Crystal record: Ge2Cd2SeTe3 (Pmmm)

Ge2Cd2SeTe3 was modelled from Pb2Sn2SeTe3 (Pmmm; itself made from PbSnTe2 by substitution) by replacing Sn by Cd, then replacing Pb by Ge.

Method
r2SCAN: meta-GGA DFT (our DFT code), gave the structure
PBEsol: plane-wave DFT (VASP), relaxed for itself
PET-OMat-S: machine-learned potential, relaxed for itself

Computing times, on virtual CPUs of a shared Intel Xeon (Granite Rapids) server
Method | k-points | One run
r2SCAN (our DFT code) | 8×6×4 | 3.3 min on 2 CPUs
r2SCAN (VASP) | 8×6×4 | not given
PBEsol (VASP) | 8×6×4 | not given
PET-OMat-S | n/a | under 1 s on 1 CPU
One run is the wall time to compute the 8-atom cell from scratch, at fixed geometry with those k-points, plus any analysis of its bands, orbitals and charges, which differs between methods.

A machine-learned potential finds that this structure, once disturbed, distorts and gains at least 35 meV per atom. The density of states is a broadened average over interpolated bands, and can be 20% or more from the value at the Fermi level itself. The orbitals' densities at the program's own Fermi level add up to more than the r2SCAN density of states. Two such values in three are over 10% too low, and some by half. In a related crystal, the density of states at E_F still moved on a denser k-mesh.

Structure
The crystal is orthorhombic (Pmmm). Its primitive cell in POSCAR format:
Ge2Cd2SeTe3
1.0
4.1933 0 0
0 5.9726 0
0 0 8.3973
Se Cd Te Ge
1 2 3 2
Direct
0.5 0 0.5
0.5 0.5 0.5
0.5 0.5 0
0 0.5 0.7459
0 0.5 0.2541
0.5 0 0
0 0 0.7355
0 0 0.2645

Properties
Method | Formation energy (eV/atom) | Volume per atom (Å³) | Density of states at E_F (states/eV per atom)
r2SCAN | −0.219 | 26.29 | 0.14
PBEsol | −0.194 | 25.37 | 0.20
PET-OMat-S | −0.198 | 26.94 | n/a

It has no band gap in r2SCAN.

Stability
At 0 K, PET-OMat-S finds it unstable, with imaginary vibration at the zone centre (down to 117i cm⁻¹).